Relaxed structures from a DFT study of P on O's site in ZnInGaO4 (R3m)

They can include metastable forms and reference structures, such as a clean host or a free molecule. Learned potentials proposed many of the starting structures, and made any amorphous part.

A periodic cell (Ga9In9O35PZn9, charge +4, atomic moments summing to 0.6 μB), relaxed in r2SCAN:
63
Lattice="-4.966 -8.6013 0 4.966 -8.6013 0 -1.6553 -4.7785 8.5883" pbc="T T T"
Zn 1.629 -8.544 0.034
Zn 3.29 -5.77 0.039
Zn -0.439 -11.202 0.199
Zn -1.289 -2.61 0.303
O 0.033 -15.275 0.563
O -1.743 -12.47 0.579
O -3.307 -9.591 0.553
O -0.059 -9.416 0.564
O 3.362 -9.384 0.59
O -1.672 -6.651 0.584
O 1.625 -6.657 0.599
O 0.032 -3.893 0.618
O 0.075 -11.502 2.306
O 1.657 -14.183 2.39
O 3.225 -11.49 2.362
Ga 0.019 -15.238 2.503
O -1.652 -14.35 2.549
O -3.318 -11.503 2.546
Ga -3.263 -9.599 2.477
Ga -0.016 -9.523 2.532
Ga 3.25 -9.519 2.519
O -1.662 -8.572 2.541
O 1.622 -8.585 2.515
Ga -1.666 -12.449 2.564
Ga -1.686 -6.673 2.554
Ga 1.656 -6.692 2.557
Ga 0.009 -3.871 2.597
O 0.012 -17.205 2.657
O -0.009 -5.781 2.699
Ga 1.64 -12.376 2.828
O -0.001 -9.673 4.443
O -3.2 -9.627 4.437
O 3.195 -9.642 4.448
O 0.044 -15.263 4.492
O -5.028 -12.406 4.508
O -1.582 -12.396 4.477
O -3.2 -15.387 4.578
O 1.642 -12.403 4.642
O -1.801 -6.743 4.552
In 0.002 -17.322 4.968
In -1.631 -14.286 5.504
In -3.302 -11.508 5.538
In -1.613 -8.676 5.473
In 1.582 -8.689 5.506
In -0.009 -5.769 5.509
In 1.639 -14.326 5.642
In -0.018 -11.479 5.707
In 3.317 -11.488 5.696
O -4.945 -10.447 6.522
O -3.306 -13.419 6.58
O -1.688 -10.499 6.623
O -0.029 -7.692 6.577
O -1.649 -4.845 6.639
O -0.021 -13.444 6.662
O 1.662 -10.481 6.667
O -3.66 -7.864 6.803
O -1.226 -16.429 6.898
P 0.063 -16.806 7.765
Zn -3.375 -13.291 8.539
Zn -4.948 -10.573 8.541
Zn -0.038 -7.684 8.544
Zn -6.534 -13.323 8.568
Zn -1.669 -10.545 8.571

A periodic cell (Ga9In9O35PZn9, charge -1), relaxed in r2SCAN:
63
Lattice="-4.966 -8.6013 0 4.966 -8.6013 0 -1.6553 -4.7785 8.5883" pbc="T T T"
Zn 1.621 -8.58 0.015
Zn 0.006 -5.738 0.015
Zn 3.276 -5.716 0.016
Zn -4.961 -8.606 0.065
O 0.014 -15.225 0.471
O -1.618 -12.392 0.531
O 1.62 -12.406 0.543
O -3.253 -9.591 0.485
O -0.009 -9.607 0.53
O 3.256 -9.605 0.472
O -1.662 -6.678 0.538
O -0.013 -3.823 0.539
O 1.641 -6.682 0.595
O -1.692 -14.274 2.447
O -3.286 -11.547 2.441
O -1.574 -8.582 2.436
O 1.584 -8.598 2.449
Ga 0.012 -15.075 2.491
O 1.709 -14.275 2.456
Ga -1.639 -12.413 2.53
O 3.286 -11.546 2.455
Ga -3.121 -9.665 2.489
Ga 3.128 -9.675 2.489
Ga -0.001 -9.575 2.529
Ga -1.659 -6.684 2.527
Ga 1.656 -6.689 2.546
O -0.005 -5.729 2.521
Ga -0.005 -3.82 2.528
Ga 1.651 -12.422 2.551
O 0.009 -11.473 2.551
P 0 -17.204 2.833
O -3.303 -15.294 4.473
O 0.014 -14.964 4.506
O -4.968 -12.415 4.48
O -1.655 -12.425 4.48
O 1.667 -12.432 4.506
O -3.014 -9.726 4.487
O 3.032 -9.733 4.506
O -0.001 -9.557 4.478
O -1.665 -6.692 4.477
In 0.002 -17.202 5.35
In 0 -11.466 5.535
In -0.006 -5.733 5.524
In -1.649 -14.31 5.58
In 1.654 -14.311 5.627
In -3.286 -11.476 5.582
In 3.287 -11.478 5.627
In -1.632 -8.614 5.583
In 1.635 -8.618 5.577
O -1.619 -16.268 6.533
O -3.321 -13.383 6.606
O -4.951 -10.457 6.556
O -3.348 -7.686 6.557
O 0 -7.634 6.607
O -0.019 -13.317 6.668
O -1.617 -10.533 6.667
O 1.594 -10.524 6.669
O -1.635 -4.789 6.653
Zn -1.641 -16.257 8.489
Zn -4.944 -10.469 8.527
Zn -3.339 -7.689 8.528
Zn -3.287 -13.367 8.577
Zn 0.001 -7.673 8.576

A periodic cell (Ga9In9O35PZn9, charge +1), relaxed in r2SCAN:
63
Lattice="-4.966 -8.6013 0 4.966 -8.6013 0 -1.6553 -4.7785 8.5883" pbc="T T T"
Zn -1.617 -14.409 0.054
Zn -0.027 -11.453 0.108
O -3.141 -9.655 0.098
Zn 1.738 -8.598 0.054
Zn -3.323 -5.782 0.068
Zn -1.621 -2.835 0.068
O 1.665 -12.43 0.496
O 0.015 -15.409 0.629
O -1.662 -12.481 0.581
O 0.046 -9.523 0.581
O 3.421 -9.514 0.629
O -1.638 -6.731 0.568
O 1.626 -6.673 0.583
O 0.042 -3.819 0.568
Ga -2.942 -9.769 1.889
O 0.019 -11.479 2.444
O -1.618 -14.364 2.544
O 1.674 -14.293 2.486
Ga 1.657 -12.425 2.543
O 3.284 -11.506 2.487
O 1.7 -8.619 2.543
Ga -1.656 -6.713 2.516
Ga 1.655 -6.689 2.543
O -0.01 -5.728 2.537
Ga 0.021 -3.811 2.516
Ga 0.052 -15.249 2.644
Ga -1.607 -12.479 2.559
O -3.212 -11.503 2.555
Ga 0.073 -9.572 2.558
Ga 3.3 -9.624 2.645
O -1.576 -8.67 2.557
P -4.542 -8.846 3.024
O -5.002 -12.364 4.447
O -1.726 -6.688 4.447
O -3.331 -15.281 4.476
O -1.643 -12.377 4.49
O 1.611 -12.399 4.498
O -0.035 -9.593 4.49
O -3.805 -9.271 4.453
O -1.734 -18.142 4.643
O -0.054 -15.233 4.643
In -3.382 -11.426 5.466
In -1.728 -8.561 5.464
In -0.027 -5.719 5.493
In -1.694 -14.283 5.56
In 1.607 -14.299 5.59
In -0.035 -11.449 5.615
In 3.254 -11.446 5.59
In 1.59 -8.595 5.561
In -0.151 -17.116 6
O -3.343 -13.306 6.503
O -1.806 -10.425 6.538
O -0.08 -7.655 6.503
O -1.667 -4.772 6.555
O -1.834 -16.144 6.732
O -0.037 -13.326 6.687
O -4.989 -10.539 6.678
O 1.589 -10.508 6.687
O -3.298 -7.614 6.678
Zn -3.106 -13.308 8.393
Zn 0.038 -7.861 8.393
Zn -1.6 -4.811 8.482
Zn -1.677 -10.501 8.555

A periodic cell (Ga9In9O35PZn9, charge +3), relaxed in r2SCAN:
63
Lattice="-4.966 -8.6013 0 4.966 -8.6013 0 -1.6553 -4.7785 8.5883" pbc="T T T"
Zn -3.228 -5.858 0.041
Zn -1.507 -2.883 0.047
Zn -0.155 -11.38 0.218
O 1.652 -12.425 0.281
O -0.019 -15.333 0.373
O 3.337 -9.527 0.373
O 1.672 -6.701 0.523
O -1.741 -12.476 0.608
O -3.356 -9.531 0.55
O 0.006 -9.459 0.608
O -1.587 -6.744 0.577
O 0.085 -3.859 0.579
Ga 0.062 -15.296 2.24
Ga 3.355 -9.613 2.241
O 1.664 -14.288 2.406
O 0.024 -11.482 2.415
O 3.274 -11.503 2.407
Ga -3.089 -9.685 2.358
Ga 1.656 -12.425 2.527
Ga -1.627 -6.703 2.515
Ga 1.703 -6.718 2.501
Ga 0.027 -3.842 2.516
O -1.57 -14.386 2.56
Ga -1.631 -12.499 2.558
O -3.247 -11.491 2.639
Ga 0.08 -9.54 2.557
O 1.749 -8.652 2.562
O -1.601 -8.645 2.63
O 0.037 -5.757 2.556
P -0.26 -17.046 3.761
O -3.858 -9.23 4.049
O -4.994 -12.366 4.439
O -1.722 -6.697 4.437
O -3.292 -15.302 4.461
O -1.63 -12.447 4.491
O 1.66 -12.428 4.461
O 0.03 -9.569 4.489
O -1.322 -17.824 4.77
O -0.116 -15.74 4.776
In -0.009 -5.731 5.446
In 1.657 -14.36 5.539
In -3.328 -11.516 5.506
In 0.012 -11.476 5.528
In 3.331 -11.461 5.54
In -1.627 -8.565 5.503
In -1.712 -14.346 5.575
In 1.635 -8.547 5.574
O -0.005 -13.441 6.531
O -1.745 -10.461 6.495
O 1.706 -10.477 6.529
O -1.64 -4.789 6.495
In -0.123 -17.131 6.622
O -3.369 -13.374 6.573
O -4.898 -10.611 6.642
O -3.19 -7.657 6.647
O -0.037 -7.599 6.571
O -1.913 -16.099 6.845
Zn -1.639 -4.791 8.387
Zn -3.274 -13.376 8.495
Zn -0.026 -13.364 8.5
Zn -1.638 -10.525 8.528
Zn 1.624 -10.495 8.498
Zn 0.013 -7.677 8.492

A periodic cell (Ga9In9O35PZn9, atomic moments summing to 0.7 μB), relaxed in r2SCAN:
63
Lattice="-4.966 -8.6013 0 4.966 -8.6013 0 -1.6553 -4.7785 8.5883" pbc="T T T"
Zn 0 -5.736 0.009
O 0.002 -15.196 0.467
O -1.643 -12.406 0.544
O 1.635 -12.413 0.549
O -3.224 -9.608 0.469
O -0.009 -9.577 0.544
O 3.229 -9.608 0.469
O -1.66 -6.691 0.566
O 1.654 -6.69 0.578
O -0.001 -3.821 0.566
P -0.001 -17.199 2.445
Ga 0.006 -15.048 2.524
O -1.687 -14.275 2.506
O 1.698 -14.276 2.503
Ga -1.641 -12.413 2.522
Ga 1.649 -12.419 2.542
O -3.282 -11.533 2.512
O 0.008 -11.473 2.521
O 3.283 -11.534 2.503
Ga -3.103 -9.676 2.51
Ga 3.105 -9.684 2.526
Ga -0.001 -9.574 2.522
O -1.584 -8.593 2.512
O 1.589 -8.604 2.508
Ga -1.654 -6.686 2.536
Ga 1.656 -6.69 2.533
O 0.001 -5.735 2.52
Ga -0.002 -3.825 2.537
O -1.718 -18.209 4.521
O -3.3 -15.297 4.469
O 0.011 -15.211 4.519
O -4.974 -12.419 4.483
O -1.639 -12.413 4.481
O 1.656 -12.424 4.507
O -3.239 -9.599 4.505
O -0.002 -9.576 4.48
O -1.665 -6.685 4.482
In 0.003 -17.202 5.522
In 0.002 -5.736 5.531
In -1.657 -14.324 5.555
In 1.659 -14.327 5.598
In -3.299 -11.475 5.556
In -0.004 -11.464 5.557
In 3.305 -11.477 5.6
In -1.643 -8.607 5.556
In 1.643 -8.605 5.555
O -1.652 -16.248 6.584
O -3.312 -13.376 6.588
O -0.015 -13.356 6.62
O -4.95 -10.498 6.591
O -1.648 -10.516 6.642
O 1.629 -10.509 6.62
O -3.312 -7.666 6.592
O -0.004 -7.644 6.589
O -1.642 -4.786 6.641
Zn -1.653 -16.249 8.541
Zn -3.283 -13.362 8.546
Zn -4.938 -10.482 8.549
Zn -3.322 -7.686 8.55
Zn -0.002 -7.68 8.546
Zn -6.616 -13.383 8.585
Zn -0.037 -13.364 8.567
Zn 1.621 -10.489 8.567

A periodic cell (Ga9In9O35PZn9, charge +2, atomic moments summing to 0.6 μB), relaxed in r2SCAN:
63
Lattice="-4.966 -8.6013 0 4.966 -8.6013 0 -1.6553 -4.7785 8.5883" pbc="T T T"
Zn -3.219 -5.857 0.072
Zn -1.504 -2.886 0.072
Zn -0.162 -11.376 0.232
O 1.645 -12.418 0.267
O -0.008 -15.359 0.373
O -3.228 -9.608 0.375
O 3.366 -9.518 0.373
O 1.669 -6.697 0.521
O -1.746 -12.488 0.605
O 0.011 -9.449 0.605
O -1.562 -6.752 0.573
O 0.098 -3.876 0.574
Ga 0.103 -15.365 2.249
Ga 3.429 -9.608 2.25
Ga -3.305 -9.563 2.271
O 1.675 -14.273 2.377
O 0.024 -11.482 2.405
O 3.268 -11.514 2.38
O -1.543 -14.391 2.534
Ga -1.652 -12.48 2.548
Ga 0.05 -9.533 2.547
O 1.761 -8.67 2.534
Ga -1.627 -6.72 2.51
Ga 1.727 -6.731 2.5
Ga 0.04 -3.833 2.511
Ga 1.651 -12.421 2.563
O 0.049 -5.763 2.573
O -3.257 -11.433 2.658
O -1.661 -8.667 2.657
P -0.263 -17.047 3.832
O -3.87 -9.23 4.236
O -5.03 -12.361 4.431
O -1.745 -6.665 4.43
O -3.281 -15.309 4.454
O -1.621 -12.45 4.475
O 1.656 -12.426 4.484
O 0.04 -9.575 4.473
O -1.344 -17.844 4.845
O -0.115 -15.715 4.849
In -3.347 -11.47 5.422
In -1.675 -8.569 5.417
In -0.012 -5.729 5.43
In -0.002 -11.467 5.533
In 1.649 -14.357 5.585
In -1.712 -14.341 5.574
In 3.326 -11.453 5.584
In 1.631 -8.55 5.574
O -3.362 -13.335 6.514
O -1.759 -10.452 6.468
O -0.067 -7.624 6.513
O -1.637 -4.789 6.507
In -0.118 -17.135 6.646
O -0.016 -13.417 6.555
O 1.68 -10.48 6.554
O -4.894 -10.629 6.677
O -3.175 -7.651 6.678
O -1.931 -16.088 6.864
Zn -3.244 -13.37 8.44
Zn 0.022 -7.712 8.438
Zn -1.561 -4.834 8.41
Zn -0.002 -13.369 8.531
Zn -1.633 -10.527 8.499
Zn 1.645 -10.516 8.53

A periodic cell (Ga9In9O35PZn9, charge +5), relaxed in r2SCAN:
63
Lattice="-4.966 -8.6013 0 4.966 -8.6013 0 -1.6553 -4.7785 8.5883" pbc="T T T"
Zn -0.022 -11.429 0.011
Zn 1.526 -8.456 -0.001
Zn -3.291 -5.762 0.034
O -0.008 -15.563 0.108
Zn -1.762 -3.196 0.109
O -0.013 -9.549 0.544
O -1.498 -12.567 0.616
O 1.522 -12.501 0.59
O -1.636 -6.638 0.609
O 1.63 -6.604 0.608
O 0.029 -3.823 0.563
O -3.779 -9.12 0.865
O 3.709 -9.068 0.887
P -0.022 -16.731 1.092
O 3.251 -11.445 2.282
O -3.229 -11.468 2.354
O -1.642 -8.608 2.41
O 1.612 -8.592 2.424
O -1.58 -14.395 2.501
O 1.573 -14.365 2.472
Ga -0.011 -9.547 2.538
Ga 0.012 -3.772 2.534
Ga -1.593 -12.485 2.587
Ga 1.589 -12.449 2.557
O -0.013 -11.433 2.586
Ga -1.665 -6.665 2.551
Ga 1.666 -6.657 2.559
Ga -3.092 -9.678 2.698
Ga 3.069 -9.665 2.712
O 0.001 -5.682 2.662
Ga 0.002 -15.28 2.894
O -4.973 -12.243 4.438
O -1.558 -18.086 4.479
O -3.263 -15.299 4.499
O -1.687 -12.441 4.509
O 1.708 -12.371 4.471
O 0.006 -9.46 4.497
O -3.408 -9.446 4.484
O -1.717 -6.726 4.463
O 0.017 -15.332 4.698
In 0.018 -5.651 5.277
In -0.005 -11.422 5.505
In 1.652 -14.242 5.551
In -3.314 -11.446 5.608
In -1.656 -8.568 5.555
In 1.655 -8.557 5.583
In -1.687 -14.282 5.714
In 3.323 -11.452 5.674
In 0.004 -17.166 5.781
O -1.583 -4.86 6.539
O -3.41 -13.36 6.644
O -1.674 -10.453 6.586
O 1.646 -10.455 6.589
O -1.701 -16.227 6.658
O 0.025 -13.307 6.662
O -4.945 -10.472 6.668
O -3.157 -7.476 6.839
O -0.107 -7.494 6.775
Zn -1.477 -6.339 7.757
Zn 1.63 -10.58 8.535
Zn -1.671 -10.533 8.531
Zn -3.23 -13.272 8.567
Zn 0.162 -8.179 8.58

A periodic cell (Ga9In9O35PZn9, charge +4, atomic moments summing to 0.7 μB), relaxed in r2SCAN:
63
Lattice="-4.966 -8.6013 0 4.966 -8.6013 0 -1.6553 -4.7785 8.5883" pbc="T T T"
Zn -0.02 -11.403 0.038
Zn -1.603 -8.519 0.003
Zn 1.609 -8.506 0.006
Zn -3.275 -5.741 0.056
Zn 1.788 -3.311 0.053
Zn -1.75 -3.168 0.137
O -1.512 -12.537 0.609
O 1.525 -12.48 0.596
O 0.008 -9.514 0.569
O -1.636 -6.654 0.62
O 1.629 -6.646 0.619
O 0.017 -3.87 0.57
O -3.765 -9.049 0.699
O 3.708 -9.023 0.684
P -0.028 -16.689 0.952
O -3.244 -11.453 2.328
O 3.264 -11.44 2.287
O -1.718 -8.666 2.424
O -1.594 -14.378 2.493
O 1.578 -14.353 2.48
O 1.717 -8.651 2.459
Ga 0.01 -3.786 2.541
Ga -1.605 -12.458 2.584
Ga 1.6 -12.419 2.565
O -0.015 -11.426 2.592
Ga 0.003 -9.532 2.554
Ga -1.675 -6.712 2.553
Ga 1.676 -6.707 2.564
Ga -3.307 -9.632 2.727
O 0.004 -5.717 2.678
Ga -0.008 -15.289 2.826
Ga 3.311 -9.627 2.759
O -4.963 -12.247 4.443
O -3.256 -15.314 4.507
O -1.695 -12.446 4.508
O 1.704 -12.364 4.476
O 0.005 -9.443 4.505
O -1.719 -6.753 4.463
O -1.6 -18.13 4.6
O 0.007 -15.371 4.646
O -3.375 -9.47 4.582
In 0.021 -5.656 5.262
In 1.638 -14.258 5.498
In -0.009 -11.43 5.5
In -3.311 -11.456 5.636
In -1.653 -8.583 5.583
In 1.653 -8.562 5.611
In -1.681 -14.292 5.705
In 3.321 -11.455 5.72
In 0.001 -17.182 5.798
O -1.594 -4.863 6.477
O 0.03 -13.334 6.645
O -1.649 -10.481 6.609
O 1.603 -10.464 6.606
O -1.69 -16.211 6.683
O -3.402 -13.378 6.65
O -4.926 -10.485 6.699
O -0.115 -7.481 6.792
O -3.156 -7.456 6.855
Zn -1.525 -6.311 7.727
Zn -1.661 -10.565 8.548
Zn 1.588 -10.546 8.547
O -1.67 -20.266 8.583

A periodic cell (Ga9In9O35PZn9, charge +5), relaxed in r2SCAN:
63
Lattice="-4.966 -8.6013 0 4.966 -8.6013 0 -1.6553 -4.7785 8.5883" pbc="T T T"
Zn 0.022 -11.451 0.003
Zn -1.195 -8.409 0.017
Zn 3.264 -5.815 0.001
Zn -1.623 -2.841 0.045
O 3.545 -9.333 0.081
Zn -3.136 -5.58 0.074
Zn 1.734 -3.345 0.068
O -1.497 -12.549 0.59
O 1.677 -12.315 0.583
O 0.157 -9.592 0.595
O 1.614 -6.68 0.616
O -1.572 -6.63 0.575
O -0.031 -3.877 0.581
O -0.286 -15.767 0.892
O -3.982 -9.298 0.954
P -0.471 -17.303 1.099
O 1.603 -14.287 2.284
O -3.229 -11.469 2.291
O -1.619 -8.658 2.301
O 3.322 -11.314 2.372
Ga 1.685 -12.333 2.54
O 1.724 -8.616 2.469
Ga -1.704 -6.71 2.49
Ga -0.004 -3.736 2.5
O -1.701 -14.285 2.566
Ga -1.616 -12.413 2.587
Ga 0.077 -9.548 2.579
Ga 1.651 -6.704 2.55
Ga -0.029 -14.998 2.735
O 0.003 -11.438 2.663
Ga -3.082 -9.687 2.703
O -0.031 -5.698 2.681
Ga 3.284 -9.522 2.901
O -4.935 -12.216 4.404
O -1.812 -6.786 4.386
O 0.007 -15.373 4.502
O -3.307 -15.328 4.499
O -1.765 -12.414 4.527
O 1.734 -12.447 4.466
O -3.421 -9.503 4.473
O -0.004 -9.426 4.529
O -1.628 -18.125 4.691
In -0.078 -5.671 4.952
In -0.009 -11.447 5.447
In -1.708 -14.319 5.583
In 1.663 -14.317 5.649
In -1.677 -8.557 5.626
In -3.351 -11.451 5.656
In 3.309 -11.477 5.672
In 1.619 -8.554 5.71
In -0.016 -17.176 5.778
O -1.479 -4.857 6.44
O -0.039 -13.348 6.562
O -1.668 -10.482 6.578
O -1.695 -16.169 6.659
O 1.613 -10.535 6.66
O -3.303 -7.621 6.679
O -3.472 -13.42 6.758
O -4.984 -10.527 6.76
O -0.041 -7.481 6.795
Zn -5.131 -14.218 7.611
Zn 0.003 -13.307 8.51
Zn -1.607 -10.501 8.509

A periodic cell (Ga9In9O35PZn9, charge +3), relaxed in r2SCAN:
63
Lattice="-4.966 -8.6013 0 4.966 -8.6013 0 -1.6553 -4.7785 8.5883" pbc="T T T"
Zn -0.022 -11.493 0.031
Zn 1.684 -14.293 0.13
Zn 3.295 -11.51 0.075
Zn -1.25 -8.408 0.099
Zn 1.719 -3.182 0.153
O -0.283 -15.854 0.463
O -1.562 -12.564 0.64
O 1.621 -12.378 0.59
O 0.119 -9.624 0.597
O -1.58 -6.595 0.571
O 1.638 -6.646 0.627
O -0.019 -3.854 0.605
O -4.141 -9.465 0.714
P 4.402 -8.731 0.821
O 1.611 -14.305 2.331
O -1.646 -8.633 2.292
O -3.218 -11.293 2.355
O 3.291 -11.316 2.366
O 1.658 -8.595 2.488
Ga -1.695 -6.686 2.498
Ga 0.05 -3.645 2.505
O -1.472 -14.444 2.572
Ga -1.629 -12.473 2.611
Ga 1.654 -12.388 2.561
Ga 0.012 -9.558 2.588
Ga 1.761 -6.674 2.55
O -0.011 -11.453 2.685
Ga 3.292 -9.465 2.749
O 0.019 -5.667 2.67
Ga -3.367 -9.303 2.77
Ga 0.214 -15.498 2.89
O -4.916 -12.188 4.405
O -1.787 -6.794 4.406
O -3.273 -15.296 4.506
O -1.782 -12.452 4.528
O 1.728 -12.441 4.493
O -0.002 -9.429 4.533
O -1.58 -18.068 4.58
O -3.33 -9.542 4.639
O 0.051 -15.273 4.737
In -0.075 -5.656 4.884
In -0.002 -11.44 5.446
In -1.679 -14.313 5.629
In 3.315 -11.428 5.615
In -3.325 -11.436 5.685
In -1.64 -8.563 5.675
In 1.633 -8.551 5.681
In 0.018 -17.185 5.799
In 1.676 -14.293 5.786
O -1.44 -4.825 6.364
O -0.071 -13.259 6.602
O -1.612 -10.505 6.621
O 1.646 -10.498 6.63
O -1.706 -16.207 6.684
O -3.257 -7.66 6.723
O -3.419 -13.386 6.792
O -5.017 -10.536 6.778
O 0.001 -7.492 6.804
Zn -5.082 -14.183 7.517
O 1.75 -14.174 8.424
Zn -0.073 -13.272 8.539
Zn -1.597 -10.472 8.547
Zn 1.662 -10.602 8.586

A periodic cell (Ga9In9O35PZn9, charge +4, atomic moments summing to 0.7 μB), relaxed in r2SCAN:
63
Lattice="-4.966 -8.6013 0 4.966 -8.6013 0 -1.6553 -4.7785 8.5883" pbc="T T T"
Zn 0.018 -11.459 0.007
Zn -1.213 -8.425 0.021
O 3.532 -9.336 0.054
Zn -3.155 -5.597 0.082
Zn 1.739 -3.32 0.072
Zn -1.622 -2.841 0.054
O -1.5 -12.555 0.596
O 1.676 -12.32 0.576
O 0.156 -9.599 0.593
O 1.618 -6.673 0.618
O -1.57 -6.633 0.569
O -0.023 -3.875 0.583
O -0.294 -15.768 0.837
O -4.003 -9.303 0.943
P -0.489 -17.299 1.08
O 1.603 -14.286 2.279
O -3.224 -11.449 2.299
O -1.621 -8.657 2.295
O 3.321 -11.308 2.366
Ga 1.685 -12.339 2.538
O 1.713 -8.611 2.467
Ga -1.709 -6.711 2.489
Ga 0.003 -3.728 2.5
O -1.673 -14.303 2.572
Ga -1.615 -12.421 2.589
Ga 0.068 -9.55 2.577
Ga 1.66 -6.696 2.55
Ga -0.005 -15.066 2.744
O 0.005 -11.441 2.662
Ga -3.118 -9.647 2.714
O -0.029 -5.696 2.68
Ga 3.283 -9.51 2.881
O -4.936 -12.213 4.403
O -1.811 -6.786 4.388
O 0.01 -15.36 4.54
O -3.301 -15.329 4.497
O -1.764 -12.415 4.526
O 1.736 -12.446 4.466
O -3.41 -9.511 4.508
O -0.004 -9.427 4.525
O -1.623 -18.118 4.676
In -0.076 -5.672 4.952
In -0.008 -11.447 5.443
In -1.705 -14.317 5.587
In -1.673 -8.557 5.634
In 1.666 -14.315 5.659
In -3.349 -11.452 5.664
In 3.311 -11.474 5.667
In 1.619 -8.554 5.707
In -0.011 -17.175 5.788
O -1.477 -4.853 6.439
O -0.038 -13.336 6.569
O -1.656 -10.487 6.585
O -1.699 -16.175 6.664
O -3.468 -13.42 6.748
O 1.615 -10.533 6.653
O -3.295 -7.619 6.692
O -4.993 -10.529 6.766
O -0.04 -7.484 6.786
Zn -5.126 -14.218 7.61
Zn -0.006 -13.301 8.515
Zn -1.607 -10.498 8.515
Zn 1.617 -10.594 8.586

A periodic cell (Ga25In25O99PZn25, charge -1), relaxed in r2SCAN:
175
Lattice="-8.2766 -4.7785 8.5883 0 9.557 8.5883 -8.2766 4.7785 -8.5883" pbc="T T T"
Zn -8.273 4.778 -8.527
Ga -10.143 3.7 -6.084
Ga -6.402 3.698 -6.085
Ga -8.274 6.936 -6.083
P -8.271 4.776 -5.699
O -10.243 3.642 -4.091
O -6.301 3.639 -4.094
O -8.275 7.051 -4.09
In -8.276 4.78 -3.19
In -13.251 1.904 -3.038
In -9.964 1.887 -3.004
In -6.585 1.886 -3.008
In -3.297 1.904 -3.041
In -11.623 4.761 -3.006
In -4.925 4.761 -3.008
In -9.934 7.688 -3.005
In -6.615 7.687 -3.004
In -8.274 10.526 -3.037
O -8.271 2.901 -2.032
O -9.902 5.718 -2.032
O -6.647 5.715 -2.032
O -11.65 2.831 -1.918
O -4.899 2.83 -1.919
O -8.275 8.676 -1.917
Zn -8.274 2.885 -0.063
Zn -9.916 5.726 -0.065
Zn -6.634 5.725 -0.064
Zn -11.596 2.861 0.023
Zn -4.951 2.86 0.022
Zn -8.275 8.613 0.023
O -9.912 1.916 0.543
O -6.635 1.915 0.543
O -11.574 4.792 0.543
O -8.276 4.779 0.543
O -4.975 4.791 0.543
O -9.936 7.629 0.543
O -6.614 7.629 0.543
O -13.252 1.906 0.566
O -3.296 1.904 0.569
O -8.275 10.526 0.566
Ga -11.517 -0.969 2.527
Ga -8.273 -0.962 2.526
Ga -5.03 -0.969 2.529
O -13.12 0.002 2.462
O -9.897 0.015 2.494
O -6.648 0.014 2.496
O -3.425 0 2.465
Ga -13.243 1.91 2.528
Ga -9.92 1.919 2.515
Ga -6.627 1.918 2.515
Ga -3.306 1.91 2.531
O -11.573 2.873 2.492
O -8.273 2.876 2.506
O -4.974 2.873 2.493
O -14.837 2.968 2.468
O -1.711 2.968 2.466
Ga -14.873 4.843 2.532
Ga -11.574 4.782 2.514
Ga -8.274 4.778 2.512
Ga -4.974 4.781 2.515
Ga -1.674 4.843 2.529
O -9.92 5.729 2.508
O -6.626 5.728 2.506
O -13.211 5.753 2.498
O -3.335 5.753 2.497
Ga -13.245 7.649 2.527
Ga -9.927 7.634 2.514
Ga -6.621 7.634 2.515
Ga -3.303 7.648 2.526
O -11.587 8.567 2.498
O -8.274 8.588 2.492
O -4.961 8.566 2.495
Ga -11.629 10.461 2.532
Ga -8.274 10.515 2.528
Ga -4.918 10.46 2.527
O -9.987 11.366 2.466
O -6.561 11.364 2.463
O -11.521 -0.966 4.476
O -8.275 -0.969 4.476
O -5.027 -0.967 4.479
O -13.248 1.908 4.467
O -9.927 1.912 4.465
O -6.622 1.912 4.466
O -3.302 1.908 4.47
O -14.875 4.839 4.48
O -11.585 4.78 4.465
O -8.274 4.778 4.467
O -4.966 4.78 4.466
O -1.675 4.839 4.478
O -9.931 7.644 4.466
O -6.619 7.643 4.466
O -13.252 7.652 4.476
O -3.297 7.653 4.476
O -11.626 10.464 4.481
O -8.275 10.521 4.467
O -4.923 10.463 4.476
In -11.586 2.866 5.521
In -8.275 2.871 5.538
In -4.963 2.866 5.523
In -13.238 5.746 5.55
In -9.926 5.731 5.535
In -6.623 5.732 5.537
In -3.312 5.747 5.549
In -8.274 8.603 5.522
In -4.955 8.593 5.549
In -8.274 -2.87 5.589
In -9.917 -0.003 5.55
In -6.632 -0.003 5.55
In -14.897 8.603 5.589
In -11.594 8.593 5.551
In -1.65 8.603 5.589
O -9.927 -1.906 6.617
O -6.622 -1.905 6.619
O -11.577 0.969 6.605
O -8.275 0.967 6.602
O -4.972 0.969 6.606
O -13.224 3.823 6.605
O -9.931 3.822 6.598
O -6.618 3.822 6.599
O -3.324 3.823 6.605
O -14.888 6.69 6.618
O -11.574 6.684 6.6
O -8.275 6.691 6.598
O -4.973 6.685 6.602
O -1.661 6.69 6.619
O -9.921 9.543 6.605
O -6.627 9.544 6.605
O -13.236 9.551 6.618
O -3.312 9.551 6.618
Zn -9.948 -1.876 8.582
Zn -6.601 -1.875 8.583
Zn -11.595 0.968 8.571
Zn -8.274 0.979 8.572
Zn -4.954 0.97 8.573
Zn -13.233 3.804 8.573
Zn -9.928 3.824 8.566
Zn -6.623 3.825 8.566
Zn -3.316 3.807 8.572
Zn -14.873 6.655 8.583
Zn -11.563 6.677 8.568
Zn -8.274 6.687 8.566
Zn -4.983 6.679 8.569
Zn -1.675 6.656 8.584
Zn -13.199 9.556 8.583
Zn -9.909 9.56 8.574
Zn -6.635 9.559 8.571
Zn -3.348 9.556 8.582
O -8.275 -2.8 9.092
O -9.933 0.054 9.131
O -6.616 0.056 9.133
O -11.572 2.873 9.139
O -8.275 2.885 9.144
O -4.977 2.875 9.139
O -13.193 5.703 9.13
O -9.915 5.725 9.143
O -6.632 5.727 9.144
O -3.355 5.704 9.133
O -14.836 8.567 9.092
O -11.534 8.576 9.129
O -8.272 8.586 9.139
O -5.012 8.577 9.131
O -1.712 8.568 9.092
O -8.273 0.98 11.102
Ga -8.274 2.882 11.122
O -9.929 3.822 11.092
O -6.618 3.823 11.091
Ga -9.917 5.727 11.121
Ga -6.629 5.728 11.121
O -11.563 6.677 11.106
O -8.273 6.689 11.091
O -4.982 6.677 11.107
O -8.274 2.89 13.077
O -9.909 5.723 13.077
O -6.639 5.723 13.077
O -8.274 4.778 15.247
